Relaxed structures: CsPbBr3

In CsPbBr3, every Pb atom was replaced by Sn or Ba. Each began in the structure of CsPbBr3, and the atoms and the lattice relaxed within its symmetry.

CsPbBr3 (I4/mcm), relaxed in optB88-vdW (Quantum ESPRESSO):
{"group": "I4/mcm", "cell": {"a": 8.149, "c": 12.087}, "sites": [["Br", "4a", 0, 0, 0.25], ["Br", "8h", 0.1808, 0.3192, 0.5], ["Cs", "4b", 0, 0.5, 0.25], ["Pb", "4c", 0, 0, 0]]}

CsPbBr3 (I4/mcm), relaxed in TPSS (VASP):
{"group": "I4/mcm", "cell": {"a": 8.349, "c": 12.122}, "sites": [["Br", "4a", 0, 0, 0.25], ["Br", "8h", 0.1925, 0.3075, 0], ["Cs", "4b", 0, 0.5, 0.25], ["Pb", "4c", 0, 0, 0]]}

CsPbBr3 (I4/mcm), relaxed in SCAN+rVV10 (VASP):
{"group": "I4/mcm", "cell": {"a": 8.126, "c": 11.964}, "sites": [["Br", "4a", 0, 0, 0.25], ["Br", "8h", 0.1861, 0.3139, 0], ["Cs", "4b", 0, 0.5, 0.25], ["Pb", "4c", 0, 0, 0]]}

CsPbBr3 (I4/mcm), relaxed in HISS (our DFT code):
{"group": "I4/mcm", "cell": {"a": 8.215, "c": 12.008}, "sites": [["Br", "4a", 0, 0, 0.25], ["Br", "8h", 0.1878, 0.3122, 0.5], ["Cs", "4b", 0, 0.5, 0.25], ["Pb", "4c", 0, 0, 0]]}

CsPbBr3 (I4/mcm), relaxed in LDA (SIESTA):
{"group": "I4/mcm", "cell": {"a": 7.91, "c": 11.858}, "sites": [["Br", "4a", 0, 0, 0.25], ["Br", "8h", 0.1714, 0.3286, 0.5], ["Cs", "4b", 0, 0.5, 0.25], ["Pb", "4c", 0, 0, 0]]}

CsSnBr3 (I4/mcm), relaxed in HSE06 (our DFT code):
{"group": "I4/mcm", "cell": {"a": 8.206, "c": 11.809}, "sites": [["Br", "4a", 0, 0, 0.25], ["Br", "8h", 0.2056, 0.2944, 0.5], ["Cs", "4b", 0, 0.5, 0.25], ["Sn", "4c", 0, 0, 0]]}

CsSnBr3 (I4/mcm), relaxed in PBEsol (our DFT code):
{"group": "I4/mcm", "cell": {"a": 8.056, "c": 11.641}, "sites": [["Br", "4a", 0, 0, 0.25], ["Br", "8h", 0.201, 0.299, 0.5], ["Cs", "4b", 0, 0.5, 0.25], ["Sn", "4c", 0, 0, 0]]}

CsSnBr3 (I4/mcm), relaxed in r2SCAN (our DFT code):
{"group": "I4/mcm", "cell": {"a": 8.163, "c": 11.763}, "sites": [["Br", "4a", 0, 0, 0.25], ["Br", "8h", 0.206, 0.294, 0.5], ["Cs", "4b", 0, 0.5, 0.25], ["Sn", "4c", 0, 0, 0]]}

CsSnBr3 (I4/mcm), relaxed in SCAN+rVV10 (VASP):
{"group": "I4/mcm", "cell": {"a": 8.078, "c": 11.691}, "sites": [["Br", "4a", 0, 0, 0.25], ["Br", "8h", 0.202, 0.298, 0.5], ["Cs", "4b", 0, 0.5, 0.25], ["Sn", "4c", 0, 0, 0]]}

CsSnBr3 (I4/mcm), relaxed in HISS (our DFT code):
{"group": "I4/mcm", "cell": {"a": 8.156, "c": 11.757}, "sites": [["Br", "4a", 0, 0, 0.25], ["Br", "8h", 0.2032, 0.2968, 0.5], ["Cs", "4b", 0, 0.5, 0.25], ["Sn", "4c", 0, 0, 0]]}

CsSnBr3 (I4/mcm), relaxed in LDA (SIESTA):
{"group": "I4/mcm", "cell": {"a": 7.852, "c": 11.616}, "sites": [["Br", "4a", 0, 0, 0.25], ["Br", "8h", 0.1834, 0.3166, 0], ["Cs", "4b", 0, 0.5, 0.25], ["Sn", "4c", 0, 0, 0]]}

CsBaBr3 (I4/mcm), unstable to distortion according to a learned potential, relaxed in PBEsol (our DFT code):
{"group": "I4/mcm", "cell": {"a": 8.398, "c": 12.524}, "sites": [["Ba", "4c", 0, 0, 0], ["Br", "4a", 0, 0, 0.25], ["Br", "8h", 0.1641, 0.3359, 0], ["Cs", "4b", 0, 0.5, 0.25]]}

CsBaBr3 (I4/mcm), unstable to distortion according to a learned potential, relaxed in r2SCAN (our DFT code):
{"group": "I4/mcm", "cell": {"a": 8.532, "c": 12.711}, "sites": [["Ba", "4c", 0, 0, 0], ["Br", "4a", 0, 0, 0.25], ["Br", "8h", 0.1667, 0.3333, 0], ["Cs", "4b", 0, 0.5, 0.25]]}

CsBaBr3 (I4/mcm), unstable to distortion according to a learned potential, relaxed in optB88-vdW (Quantum ESPRESSO):
{"group": "I4/mcm", "cell": {"a": 8.444, "c": 12.685}, "sites": [["Ba", "4c", 0, 0, 0], ["Br", "4a", 0, 0, 0.25], ["Br", "8h", 0.1631, 0.3369, 0.5], ["Cs", "4b", 0, 0.5, 0.25]]}

CsBaBr3 (I4/mcm), unstable to distortion according to a learned potential, relaxed in TPSS (VASP):
{"group": "I4/mcm", "cell": {"a": 8.667, "c": 12.765}, "sites": [["Ba", "4c", 0, 0, 0], ["Br", "4a", 0, 0, 0.25], ["Br", "8h", 0.1712, 0.3288, 0.5], ["Cs", "4b", 0, 0.5, 0.25]]}

CsBaBr3 (I4/mcm), unstable to distortion according to a learned potential, relaxed in SCAN+rVV10 (VASP):
{"group": "I4/mcm", "cell": {"a": 8.421, "c": 12.639}, "sites": [["Ba", "4c", 0, 0, 0], ["Br", "4a", 0, 0, 0.25], ["Br", "8h", 0.1631, 0.3369, 0.5], ["Cs", "4b", 0, 0.5, 0.25]]}

CsBaBr3 (I4/mcm), unstable to distortion according to a learned potential, relaxed in HISS (our DFT code):
{"group": "I4/mcm", "cell": {"a": 8.536, "c": 12.665}, "sites": [["Ba", "4c", 0, 0, 0], ["Br", "4a", 0, 0, 0.25], ["Br", "8h", 0.1666, 0.3334, 0], ["Cs", "4b", 0, 0.5, 0.25]]}

CsBaBr3 (I4/mcm), unstable to distortion according to a learned potential, relaxed in LDA (SIESTA):
{"group": "I4/mcm", "cell": {"a": 8.16, "c": 12.364}, "sites": [["Ba", "4c", 0, 0, 0], ["Br", "4a", 0, 0, 0.25], ["Br", "8h", 0.1564, 0.3436, 0], ["Cs", "4b", 0, 0.5, 0.25]]}

CsSnBr3 (I4/mcm), held on the lattice of CsPbBr3, relaxed in HSE06 (our DFT code):
{"group": "I4/mcm", "cell": {"a": 8.272, "c": 12.071}, "sites": [["Br", "4a", 0, 0, 0.25], ["Br", "8h", 0.2067, 0.2933, 0.5], ["Cs", "4b", 0, 0.5, 0.25], ["Sn", "4c", 0, 0, 0]]}

CsSnBr3 (I4/mcm), held on the lattice of CsPbBr3, relaxed in PBEsol (our DFT code):
{"group": "I4/mcm", "cell": {"a": 8.113, "c": 11.912}, "sites": [["Br", "4a", 0, 0, 0.25], ["Br", "8h", 0.2013, 0.2987, 0.5], ["Cs", "4b", 0, 0.5, 0.25], ["Sn", "4c", 0, 0, 0]]}

CsSnBr3 (I4/mcm), held on the lattice of CsPbBr3, relaxed in r2SCAN (our DFT code):
{"group": "I4/mcm", "cell": {"a": 8.222, "c": 12.051}, "sites": [["Br", "4a", 0, 0, 0.25], ["Br", "8h", 0.206, 0.294, 0.5], ["Cs", "4b", 0, 0.5, 0.25], ["Sn", "4c", 0, 0, 0]]}

CsSnBr3 (I4/mcm), held on the lattice of CsPbBr3, relaxed in SCAN+rVV10 (VASP):
{"group": "I4/mcm", "cell": {"a": 8.124, "c": 11.964}, "sites": [["Br", "4a", 0, 0, 0.25], ["Br", "8h", 0.1981, 0.3019, 0.5], ["Cs", "4b", 0, 0.5, 0.25], ["Sn", "4c", 0, 0, 0]]}

CsSnBr3 (I4/mcm), held on the lattice of CsPbBr3, relaxed in HISS (our DFT code):
{"group": "I4/mcm", "cell": {"a": 8.214, "c": 12.008}, "sites": [["Br", "4a", 0, 0, 0.25], ["Br", "8h", 0.205, 0.295, 0], ["Cs", "4b", 0, 0.5, 0.25], ["Sn", "4c", 0, 0, 0]]}

CsSnBr3 (I4/mcm), held on the lattice of CsPbBr3, relaxed in LDA (SIESTA):
{"group": "I4/mcm", "cell": {"a": 7.908, "c": 11.859}, "sites": [["Br", "4a", 0, 0, 0.25], ["Br", "8h", 0.1829, 0.3171, 0.5], ["Cs", "4b", 0, 0.5, 0.25], ["Sn", "4c", 0, 0, 0]]}
